Relaxed structures: ScInAlN3

Biaxial strain was applied to ScInAlN3 in the (001) plane. Positive strain is tensile. The atoms and the rest of the lattice relaxed, so that the only stress is the imposed one.

ScInAlN3 (I4mm), +0.5% biaxial strain in the (001) plane, relaxed in PBEsol (Quantum ESPRESSO):
{"group": "I4mm", "cell": {"a": 3.166, "c": 13.084}, "sites": [["Al", "2a", 0, 0, 0.6679], ["In", "2a", 0, 0, 0.0012], ["N", "2a", 0, 0, 0.1693], ["N", "2a", 0, 0, 0.5116], ["N", "2a", 0, 0, 0.8226], ["Sc", "2a", 0, 0, 0.3272]]}

ScInAlN3 (I4mm), +1% biaxial strain in the (001) plane, relaxed in PBEsol (Quantum ESPRESSO):
{"group": "I4mm", "cell": {"a": 3.181, "c": 13.032}, "sites": [["Al", "2a", 0, 0, 0.668], ["In", "2a", 0, 0, 0.0011], ["N", "2a", 0, 0, 0.1693], ["N", "2a", 0, 0, 0.5115], ["N", "2a", 0, 0, 0.8226], ["Sc", "2a", 0, 0, 0.3275]]}

ScInAlN3 (I4mm), +1.5% biaxial strain in the (001) plane, relaxed in PBEsol (Quantum ESPRESSO):
{"group": "I4mm", "cell": {"a": 3.197, "c": 12.98}, "sites": [["Al", "2a", 0, 0, 0.668], ["In", "2a", 0, 0, 0.001], ["N", "2a", 0, 0, 0.1692], ["N", "2a", 0, 0, 0.5114], ["N", "2a", 0, 0, 0.8226], ["Sc", "2a", 0, 0, 0.3277]]}

ScInAlN3 (I4mm), +1.5% biaxial strain in the (001) plane, other dimensions held, relaxed in PBEsol (Quantum ESPRESSO):
{"group": "I4mm", "cell": {"a": 3.197, "c": 13.138}, "sites": [["Al", "2a", 0, 0, 0.6679], ["In", "2a", 0, 0, 0.0015], ["N", "2a", 0, 0, 0.1694], ["N", "2a", 0, 0, 0.5121], ["N", "2a", 0, 0, 0.8225], ["Sc", "2a", 0, 0, 0.3267]]}
